Relaxed structures: Sc3NiZn2

Hydrostatic pressure was applied to Sc3NiZn2. The atoms and the lattice relaxed at each pressure.

Sc3NiZn2 (P-3m1), relaxed in vdW-DF2 (VASP):
{"group": "P-3m1", "cell": {"a": 4.715, "c": 5.811}, "sites": [["Ni", "1b", 0, 0, 0.5], ["Sc", "1a", 0, 0, 0], ["Sc", "2d", "1/3", "2/3", 0.3465], ["Zn", "2d", "1/3", "2/3", 0.8447]]}

Sc3NiZn2 (P-3m1), at 3 GPa, relaxed in r2SCAN (VASP):
{"group": "P-3m1", "cell": {"a": 4.574, "c": 5.623}, "sites": [["Ni", "1b", 0, 0, 0.5], ["Sc", "1a", 0, 0, 0], ["Sc", "2d", "1/3", "2/3", 0.3455], ["Zn", "2d", "1/3", "2/3", 0.8433]]}

Sc3NiZn2 (P-3m1), at 3 GPa, relaxed in PBEsol (VASP):
{"group": "P-3m1", "cell": {"a": 4.531, "c": 5.577}, "sites": [["Ni", "1b", 0, 0, 0.5], ["Sc", "1a", 0, 0, 0], ["Sc", "2d", "1/3", "2/3", 0.3464], ["Zn", "2d", "1/3", "2/3", 0.8458]]}

Sc3NiZn2 (P-3m1), at 3 GPa, relaxed in vdW-DF2 (VASP):
{"group": "P-3m1", "cell": {"a": 4.659, "c": 5.741}, "sites": [["Ni", "1b", 0, 0, 0.5], ["Sc", "1a", 0, 0, 0], ["Sc", "2d", "1/3", "2/3", 0.3466], ["Zn", "2d", "1/3", "2/3", 0.8453]]}

Sc3NiZn2 (P-3m1), at 6 GPa, relaxed in r2SCAN (VASP):
{"group": "P-3m1", "cell": {"a": 4.533, "c": 5.572}, "sites": [["Ni", "1b", 0, 0, 0.5], ["Sc", "1a", 0, 0, 0], ["Sc", "2d", "1/3", "2/3", 0.3455], ["Zn", "2d", "1/3", "2/3", 0.8435]]}

Sc3NiZn2 (P-3m1), at 6 GPa, relaxed in PBEsol (VASP):
{"group": "P-3m1", "cell": {"a": 4.491, "c": 5.528}, "sites": [["Ni", "1b", 0, 0, 0.5], ["Sc", "1a", 0, 0, 0], ["Sc", "2d", "1/3", "2/3", 0.3465], ["Zn", "2d", "1/3", "2/3", 0.8459]]}

Sc3NiZn2 (P-3m1), at 6 GPa, relaxed in vdW-DF2 (VASP):
{"group": "P-3m1", "cell": {"a": 4.61, "c": 5.68}, "sites": [["Ni", "1b", 0, 0, 0.5], ["Sc", "1a", 0, 0, 0], ["Sc", "2d", "1/3", "2/3", 0.3466], ["Zn", "2d", "1/3", "2/3", 0.8459]]}

Sc3NiZn2 (P-3m1), at 9 GPa, relaxed in r2SCAN (VASP):
{"group": "P-3m1", "cell": {"a": 4.496, "c": 5.526}, "sites": [["Ni", "1b", 0, 0, 0.5], ["Sc", "1a", 0, 0, 0], ["Sc", "2d", "1/3", "2/3", 0.3457], ["Zn", "2d", "1/3", "2/3", 0.8439]]}

Sc3NiZn2 (P-3m1), at 9 GPa, relaxed in PBEsol (VASP):
{"group": "P-3m1", "cell": {"a": 4.455, "c": 5.483}, "sites": [["Ni", "1b", 0, 0, 0.5], ["Sc", "1a", 0, 0, 0], ["Sc", "2d", "1/3", "2/3", 0.3466], ["Zn", "2d", "1/3", "2/3", 0.8463]]}

Sc3NiZn2 (P-3m1), at 9 GPa, relaxed in vdW-DF2 (VASP):
{"group": "P-3m1", "cell": {"a": 4.568, "c": 5.626}, "sites": [["Ni", "1b", 0, 0, 0.5], ["Sc", "1a", 0, 0, 0], ["Sc", "2d", "1/3", "2/3", 0.3467], ["Zn", "2d", "1/3", "2/3", 0.8462]]}

Sc3NiZn2 (P-3m1), at 12 GPa, relaxed in r2SCAN (VASP):
{"group": "P-3m1", "cell": {"a": 4.462, "c": 5.485}, "sites": [["Ni", "1b", 0, 0, 0.5], ["Sc", "1a", 0, 0, 0], ["Sc", "2d", "1/3", "2/3", 0.3459], ["Zn", "2d", "1/3", "2/3", 0.8444]]}

Sc3NiZn2 (P-3m1), at 12 GPa, relaxed in PBEsol (VASP):
{"group": "P-3m1", "cell": {"a": 4.421, "c": 5.443}, "sites": [["Ni", "1b", 0, 0, 0.5], ["Sc", "1a", 0, 0, 0], ["Sc", "2d", "1/3", "2/3", 0.3468], ["Zn", "2d", "1/3", "2/3", 0.8466]]}

Sc3NiZn2 (P-3m1), at 12 GPa, relaxed in vdW-DF2 (VASP):
{"group": "P-3m1", "cell": {"a": 4.529, "c": 5.578}, "sites": [["Ni", "1b", 0, 0, 0.5], ["Sc", "1a", 0, 0, 0], ["Sc", "2d", "1/3", "2/3", 0.3466], ["Zn", "2d", "1/3", "2/3", 0.8463]]}
